Relaxed structures: BiSbTe3

In BiSbTe3, every Bi atom was replaced by Sc or In. Each began in the structure of BiSbTe3, and the atoms and the lattice relaxed within its symmetry.

BiSbTe3 (C2), unstable to distortion according to a learned potential, relaxed in LDA (VASP):
{"group": "C2", "cell": {"a": 11.017, "b": 7.805, "c": 7.688, "beta": 108.3}, "sites": [["Bi", "4c", 0.1742, 0.341, 0.4456], ["Sb", "4c", 0.1736, 0.6449, 0.9422], ["Te", "2a", 0, 0.3885, 0], ["Te", "2b", 0, 0.6156, 0.5], ["Te", "4c", 0.1405, 0.0493, 0.7085], ["Te", "4c", 0.1452, 0.9626, 0.1986]]}

InSbTe3 (Amm2), unstable to distortion according to a learned potential, relaxed in LDA (VASP):
{"group": "Amm2", "cell": {"a": 7.672, "b": 11.349, "c": 7.255}, "sites": [["In", "4e", 0.5, 0.1843, 0.6637], ["Sb", "4d", 0, 0.1652, 0.3565], ["Te", "2a", 0, 0, 0.6558], ["Te", "2b", 0.5, 0, 0.4125], ["Te", "8f", 0.2504, 0.1632, 0.9729]]}

InSbTe3 (C2), held on the lattice of BiSbTe3, relaxed in LDA (VASP):
{"group": "C2", "cell": {"a": 11.026, "b": 7.809, "c": 7.678, "beta": 108.17}, "sites": [["In", "4c", 0.1903, 0.3218, 0.469], ["Sb", "4c", 0.1632, 0.6486, 0.9295], ["Te", "2a", 0, 0.389, 0], ["Te", "2b", 0, 0.5619, 0.5], ["Te", "4c", 0.1423, 0.0176, 0.2131], ["Te", "4c", 0.1609, 0.0366, 0.7126]]}
